Rb3TaSeTe3 (Cmc21)

This crystal was modelled from Rb3NbSeTe3 (R3m) by replacing Nb by Ta, then rearranging the Se and Te atoms into a pattern of space group Cm.

Structure relaxed by HSE06 in the program VASP. Relaxed separately: r2SCAN (VASP), the machine-learned potential PET-OMat-S and PBEsol (GPAW).

Computing times, on virtual CPUs of a shared Intel Xeon server
Method | k-points | One run
HSE06 (VASP) | 2×2×2 | not given
PBEsol (GPAW) | 3×3×3 | 5 min on 2 CPUs
r2SCAN (VASP) | 3×3×3 | not given
MGGAC (VASP) | 3×3×3 | not given
M06-SX (VASP) | 2×2×2 | not given
PET-OMat-S | n/a | under 1 s on 1 CPU
One run is the wall time to compute the 16-atom cell from scratch, at fixed geometry with those k-points, plus any analysis of its bands, orbitals and charges, which differs between methods. Semilocal runs correct the energies, forces and stresses of HSE06 (VASP) for a coarse k-mesh, and a single run's time leaves them out.

Spin-orbit coupling is left out of the properties listed below, though the crystal holds Te. The HSE06 k-mesh is coarse, which can put its gap about 0.05 eV off.

data_Rb3TaSeTe3
_symmetry_space_group_name_H-M 'Cmc21'
_symmetry_Int_Tables_number 36
_cell_length_a 13.551
_cell_length_b 11.241
_cell_length_c 9.001
_cell_angle_alpha 90
_cell_angle_beta 90
_cell_angle_gamma 90
loop_
_atom_site_label
_atom_site_fract_x
_atom_site_fract_y
_atom_site_fract_z
Se1 0 0.073 0.9472
Te1 0 0.571 0.4701
Rb1 0 0.2341 0.2919
Rb2 0.2521 0.4966 0.3833
Ta1 0 0.2449 0.7957
Te2 0.337 0.252 0.1354

Property | Method and value
Band gap (eV) | HSE06 gives 2.31, r2SCAN gives 1.86, PBEsol gives 1.51
Formation energy (eV/atom) | HSE06 gives −0.996, r2SCAN gives −1.073, PET-OMat-S gives −0.885, PBEsol gives −0.812
Volume per atom (Å³) | HSE06 gives 42.85, r2SCAN gives 42.23, PET-OMat-S gives 43.74, PBEsol gives 39.95
Harmonic-mean electron mass (m_e) | r2SCAN gives 0.961, PBEsol gives 0.915
Harmonic-mean hole mass (m_e) | r2SCAN gives 0.98, PBEsol gives 0.86

In HSE06 the gap is direct in this ordered cell; the valence edge is mainly Te p; the conduction edge is mainly Ta d.

At 0 K, PET-OMat-S finds a vibration that is very soft or unstable. In HSE06 another ordering, of space group Cm, lies 2 meV/atom lower.